Relaxed structures: Ta2CN

Films of Ta2CN with (110) faces were cut to different thicknesses. Each has the bulk's composition, and bare surfaces. Indices refer to the conventional cell of the ordered crystal (Cmc21). On the hexagonal axes of the simpler crystal in which C and N aren't told apart, (110) is of the type {11-22}. The in-plane lattice was held at the bulk's, and all atoms relaxed.

Ta2CN (Cmc21), relaxed in r2SCAN:
{"group": "Cmc2_1", "cell": {"a": 5.735, "b": 5.976, "c": 5.181}, "sites": [["C", "4a", 0, 0.1255, 0.6687], ["N", "4a", 0, 0.376, 0.1642], ["Ta", "8b", 0.2485, 0.1249, 0.0002]]}

Ta2CN (Cmc21), relaxed in PBEsol:
{"group": "Cmc2_1", "cell": {"a": 5.713, "b": 5.943, "c": 5.153}, "sites": [["C", "4a", 0, 0.1255, 0.6685], ["N", "4a", 0, 0.3759, 0.1645], ["Ta", "8b", 0.2488, 0.1249, 0.0002]]}

The (110) surface of Ta2CN (Cmc21), 4.1 Å film, relaxed in r2SCAN:
8
Lattice="4.1413 0 0 0 5.1808 0 0 0 16.0969" pbc="T T F"
Ta 0.542 2.623 6.628
N 2.519 3.35 6.56
Ta 1.821 5.179 7.515
C 3.875 0.937 7.668
C 0.59 3.527 8.429
Ta 2.644 2.589 8.582
Ta 3.923 0.033 9.469
N 1.945 0.759 9.537

The (110) surface of Ta2CN (Cmc21), 4.1 Å film, relaxed in PBEsol:
8
Lattice="4.1218 0 0 0 5.1527 0 0 0 16.0969" pbc="T T F"
Ta 0.496 2.613 6.624
N 2.518 3.316 6.58
Ta 1.818 0.001 7.498
C 3.858 0.941 7.67
C 0.585 3.517 8.427
Ta 2.626 2.577 8.599
Ta 3.948 0.036 9.473
N 1.926 0.739 9.517

The (110) surface of Ta2CN (Cmc21), 8.2 Å film, relaxed in r2SCAN:
16
Lattice="4.1413 0 0 0 5.1808 0 0 0 20.2156" pbc="T T F"
N 2.511 3.387 6.529
Ta 0.541 2.647 6.651
Ta 1.852 0.011 7.517
C 3.873 0.907 7.52
C 0.681 3.459 8.526
Ta 2.747 2.577 8.579
N 1.798 0.831 9.576
Ta 3.886 5.177 9.561
N 2.828 3.422 10.639
Ta 0.74 2.586 10.655
Ta 1.879 5.168 11.637
C 3.946 0.868 11.69
Ta 2.775 2.601 12.699
C 0.754 3.497 12.695
Ta 4.085 0.057 13.565
N 2.115 0.797 13.687

The (110) surface of Ta2CN (Cmc21), 8.2 Å film, relaxed in PBEsol:
16
Lattice="4.1218 0 0 0 5.1527 0 0 0 20.2156" pbc="T T F"
N 2.519 3.363 6.556
Ta 0.525 2.639 6.652
Ta 1.825 0.004 7.52
C 3.858 0.906 7.543
C 0.679 3.443 8.539
Ta 2.733 2.564 8.585
N 1.787 0.826 9.577
Ta 3.864 5.148 9.562
N 2.817 3.402 10.639
Ta 0.74 2.572 10.654
Ta 1.871 5.14 11.63
C 3.925 0.866 11.676
Ta 2.78 2.58 12.695
C 0.747 3.482 12.673
Ta 4.079 0.063 13.564
N 2.086 0.787 13.66

The (110) surface of Ta2CN (Cmc21), 12.4 Å film, relaxed in r2SCAN:
24
Lattice="4.1413 0 0 0 5.1808 0 0 0 24.3343" pbc="T T F"
N 2.525 3.397 6.527
Ta 0.529 2.659 6.646
Ta 1.854 0.02 7.51
C 3.88 0.92 7.523
C 0.69 3.47 8.513
Ta 2.748 2.589 8.567
N 1.796 0.825 9.569
Ta 3.883 5.169 9.563
Ta 0.771 2.576 10.639
N 2.845 3.438 10.615
C 3.935 0.858 11.642
Ta 1.859 5.164 11.654
Ta 2.929 2.573 12.68
C 0.853 3.448 12.692
N 1.943 0.848 13.719
Ta 4.017 5.166 13.696
Ta 0.905 2.578 14.771
N 2.992 3.416 14.765
C 4.098 0.88 15.822
Ta 2.04 5.179 15.767
Ta 2.934 2.611 16.824
C 0.908 3.511 16.811
Ta 0.117 0.068 17.689
N 2.263 0.806 17.807

The (110) surface of Ta2CN (Cmc21), 12.4 Å film, relaxed in PBEsol:
24
Lattice="4.1218 0 0 0 5.1527 0 0 0 24.3343" pbc="T T F"
N 2.534 3.367 6.562
Ta 0.51 2.649 6.654
Ta 1.834 0.011 7.52
C 3.867 0.919 7.553
C 0.69 3.455 8.533
Ta 2.738 2.576 8.585
N 1.787 0.82 9.579
Ta 3.865 5.144 9.575
Ta 0.772 2.563 10.643
N 2.832 3.421 10.625
C 3.916 0.852 11.644
Ta 1.851 5.138 11.655
Ta 2.914 2.562 12.679
C 0.85 3.429 12.69
N 1.934 0.844 13.71
Ta 3.994 5.14 13.692
Ta 0.9 2.568 14.759
N 2.979 3.397 14.755
Ta 2.028 0 15.749
C 4.075 0.878 15.802
Ta 2.932 2.588 16.814
C 0.898 3.495 16.781
Ta 0.133 0.072 17.681
N 2.232 0.791 17.772
